Trigonal HfVTaN3 from first principles

HfVTaN3 was derived from HfTiNbN3 (P3m1; itself made from TiN by substitution) by replacing Nb by Ta, then replacing Ti by V.

Method
VASP relaxed the cell in LDA, with PBE PAW potentials (N, V_sv, Hf_pv, Ta_pv), a 520 eV cutoff, Gaussian smearing of 0.1 eV. A copy was also relaxed with the machine-learned potential PET-OMat-S.

Computing times, on virtual CPUs of a shared server
Method | k-points | One run
LDA (VASP) | 15×15×5 | 2.4 min on 1 CPU
PET-OMat-S | n/a | under 1 s on 1 CPU
One run is the wall time to compute the 6-atom cell from scratch, at fixed geometry with those k-points, plus any analysis of its bands, orbitals and charges, which differs between methods.

A machine-learned potential finds that this structure, once disturbed, distorts and gains at least 10 meV per atom. The density of states is a broadened average over interpolated bands, and can be 20% or more from the value at the Fermi level itself.

Properties
Method | Formation energy (eV/atom) | Volume per atom (Å³) | Bulk modulus (GPa) | Density of states at E_F (states/eV per atom)
LDA | −1.611 | 9.94 | n/a | 0.56
PET-OMat-S | −1.247 | 10.48 | 258 | n/a

It has no band gap in LDA.

Stability
At 0 K, PET-OMat-S finds it unstable, with imaginary vibration in a supercell of 24 atoms (down to 130i cm⁻¹).

Structure
The crystal is trigonal, P3m1 (No. 156), with a = 3.056 Å, c = 7.373 Å. Its sites are N 1b (1/3, 2/3, 0.154), 1a (0, 0, 0.496), 1c (2/3, 1/3, 0.850); V 1a (0, 0, 0.002); Ta 1c (2/3, 1/3, 0.323); Hf 1b (1/3, 2/3, 0.676).